Relaxed structures: TiPt3Si4

One point defect at a time was put into TiPt3Si4: Si vacancy (site 3 of 4); Pt vacancy (site 1 of 3). The perfect cell has 32 atoms. Its lattice was held, and the atoms relaxed.

TiPt3Si4 (Pm), relaxed in PBEsol (VASP):
{"group": "Pm", "cell": {"a": 5.531, "b": 3.541, "c": 6.142, "beta": 90.02}, "sites": [["Pt", "1a", 0.0036, 0, 0.1756], ["Pt", "1a", 0.5085, 0, 0.308], ["Pt", "1b", 0.4981, 0.5, 0.7069], ["Si", "1a", 0.1746, 0, 0.5647], ["Si", "1a", 0.6651, 0, 0.9245], ["Si", "1b", 0.3234, 0.5, 0.0868], ["Si", "1b", 0.8355, 0.5, 0.4246], ["Ti", "1b", 0.9912, 0.5, 0.8089]]}

A neutral Si vacancy (site 3 of 4) in TiPt3Si4 (Pm), 32-atom cell, relaxed in r2SCAN (VASP):
31
Lattice="-5.5301 0 6.1789 5.5603 0 6.2061 -5.5452 7.1333 -0.0136" pbc="T T T"
Ti -5.465 5.523 1.393
Pt -2.737 5.311 1.72
Pt -2.742 1.746 1.777
Si -4.557 3.565 2.712
Si -0.955 1.916 3.646
Si -6.501 5.217 3.632
Pt -2.772 0 4.302
Pt 2.792 0 4.279
Pt -2.733 3.561 4.307
Pt -0.036 0 4.868
Pt -5.529 3.356 5.129
Pt 0.016 3.777 5.143
Si 1.736 1.761 5.567
Si -3.809 5.373 5.554
Si -3.729 1.766 5.678
Si -1.797 0 6.602
Si 3.662 0 6.593
Si -7.353 3.472 6.652
Si -1.808 3.662 6.665
Ti 0.005 1.796 7.35
Ti -5.54 5.337 7.336
Ti -5.45 1.61 7.586
Pt -2.722 1.822 7.912
Pt -2.727 5.388 7.969
Si 0.963 0 8.892
Si -4.541 3.568 8.904
Si -0.936 1.723 9.702
Si -6.481 5.41 9.689
Pt -2.717 3.572 10.499
Pt 0.052 0 11.344
Si -3.714 5.367 11.87

A neutral Si vacancy (site 3 of 4) in TiPt3Si4 (Pm), 32-atom cell, relaxed in PBEsol (VASP):
31
Lattice="-5.5296 0 6.1405 5.5317 0 6.1425 -5.5306 7.0817 -0.001" pbc="T T T"
Ti -5.447 5.534 1.403
Pt -2.755 5.269 1.746
Pt -2.761 1.729 1.797
Si -4.564 3.536 2.674
Si -0.954 1.917 3.626
Si -6.484 5.165 3.625
Pt 2.764 0 4.196
Pt -2.763 0 4.254
Pt -2.732 3.54 4.262
Pt -0.033 0 4.817
Pt -5.52 3.32 5.111
Pt 0.011 3.762 5.112
Si 1.728 1.75 5.52
Si -3.803 5.332 5.519
Si -3.719 1.756 5.641
Si 3.637 0 6.532
Si -1.813 0 6.568
Si -7.331 3.436 6.644
Si -1.801 3.646 6.645
Ti -0.031 1.77 7.254
Ti -5.561 5.312 7.253
Ti -5.446 1.548 7.544
Pt -2.754 1.813 7.887
Pt -2.76 5.352 7.938
Si 0.932 0 8.795
Si -4.563 3.546 8.816
Si -0.946 1.708 9.616
Si -6.477 5.373 9.615
Pt -2.731 3.542 10.403
Pt 0.034 0 11.247
Si -3.718 5.326 11.782

A neutral Pt vacancy (site 1 of 3) in TiPt3Si4 (Pm), 32-atom cell, relaxed in r2SCAN (VASP):
31
Lattice="-5.5301 0 6.1789 5.5603 0 6.2061 -5.5452 7.1333 -0.0136" pbc="T T T"
Pt -2.768 1.771 1.822
Pt -2.772 5.349 1.78
Si -4.596 3.582 2.731
Si 1.059 0 2.759
Si -0.919 1.776 3.573
Si -6.464 5.357 3.559
Pt -2.716 0 4.335
Pt -2.739 3.744 4.32
Pt 0.073 0 5.057
Pt -5.536 3.58 5.11
Pt 0.009 3.553 5.123
Si 1.881 1.56 5.641
Si -3.726 1.852 5.628
Si -3.664 5.573 5.627
Si 3.598 0 6.417
Si -7.416 3.532 6.639
Si -1.863 0 6.652
Si -1.87 3.601 6.653
Ti -5.563 1.724 7.389
Ti -0.028 1.8 7.385
Ti -5.573 5.333 7.371
Ti -0.018 5.41 7.402
Pt -2.757 1.784 7.973
Pt -2.753 5.362 8.015
Si 1.008 0 8.903
Si -4.581 3.551 8.924
Si -0.888 1.771 9.773
Si -6.433 5.362 9.76
Pt -2.724 3.389 10.513
Pt 0.028 0 11.23
Si -3.711 5.281 11.82

A neutral Pt vacancy (site 1 of 3) in TiPt3Si4 (Pm), 32-atom cell, relaxed in PBEsol (VASP):
31
Lattice="-5.5296 0 6.1405 5.5317 0 6.1425 -5.5306 7.0817 -0.001" pbc="T T T"
Pt -2.782 1.755 1.835
Pt -2.784 5.308 1.806
Si 1.073 0 2.745
Si -4.592 3.554 2.696
Si -0.923 1.771 3.548
Si -6.454 5.311 3.547
Pt -2.714 0 4.284
Pt -2.728 3.685 4.272
Pt 0.058 0 5.031
Pt -5.516 3.548 5.087
Pt 0.015 3.533 5.088
Si 1.861 1.569 5.576
Si -3.728 1.827 5.595
Si -3.67 5.513 5.575
Si 3.579 0 6.373
Si -1.871 0 6.621
Si -7.398 3.503 6.618
Si -1.868 3.579 6.619
Ti -5.574 1.698 7.327
Ti -0.055 1.789 7.298
Ti -5.586 5.292 7.297
Ti -0.043 5.384 7.328
Pt -2.783 1.774 7.948
Pt -2.781 5.326 7.977
Si 0.972 0 8.807
Si -4.591 3.528 8.838
Si -0.911 1.75 9.687
Si -6.441 5.332 9.686
Pt -2.727 3.397 10.414
Pt 0.014 0 11.151
Si -3.727 5.255 11.736
